Computed properties of TiGaRuIr (R-3m)

TiGaRuIr was modelled from Sc2RuIr (Fm-3m) by replacing Sc by Ga, then making a 2 + 2 superlattice of Ga and Ti (111) planes.

How was it computed?
r2SCAN: meta-GGA DFT (our DFT code), gave the structure
HSE06: hybrid DFT (our DFT code), at the r2SCAN geometry
PBEsol: plane-wave DFT (our DFT code), relaxed for itself
SevenNet-l3i5: machine-learned potential, relaxed for itself

Computing times, on virtual CPUs of a shared AMD EPYC server
Method | k-points | One run
r2SCAN (our DFT code) | 7×7×7 | 54 s on 1 CPU
r2SCAN (VASP) | 7×7×7 | not given
PBEsol (our DFT code) | 7×7×7 | 32 s on 1 CPU
HSE06 (our DFT code) | 7×7×7 | 1.9 min on 6 CPUs
SevenNet-l3i5 | n/a | under 1 s on 1 CPU
One run is the wall time to compute the 8-atom cell from scratch, at fixed geometry with those k-points, plus any analysis of its bands, orbitals and charges, which differs between methods.

Spin-orbit coupling is left out of the properties listed below, though the crystal holds Ir.

Where are the atoms?
The crystal is trigonal (R-3m). Its primitive cell in fractional coordinates:
a, b, c = 4.293, 4.293, 7.479 Å; α, β, γ = 73.32°, 90°, 120°
Ti 0.8781 0.7563 0.3656
Ti 0.1219 0.2437 0.6344
Ga 0.3757 0.7514 0.8728
Ga 0.6243 0.2486 0.1272
Ru 0 0 0
Ru 0.5 0 0.5
Ir 0.2485 0.497 0.2545
Ir 0.7515 0.503 0.7455

What is known of its stability?
At 0 K, PBEsol finds no imaginary vibration at the zone centre.

What does the calculation predict?
Property | r2SCAN | HSE06 | PBEsol | SevenNet-l3i5
Band gap (eV) | 0.54 | 1.04 | 0.33 | n/a
Formation energy (eV/atom) | −0.802 | n/a | −0.719 | −0.745
Volume per atom (Å³) | 14.08 | n/a | 13.90 | 14.46
Bulk modulus (GPa) | n/a | n/a | 243 | 238
Harmonic-mean electron mass (m_e) | 0.470 | n/a | 0.942 | n/a
Harmonic-mean hole mass (m_e) | 0.34 | 0.37 | 0.33 | n/a
Shear modulus (GPa) | n/a | n/a | 121 | 42
Debye temperature from elasticity (K) | n/a | n/a | 433 | 260

In r2SCAN the gap is indirect; the conduction edge is mainly Ru d and Ir d.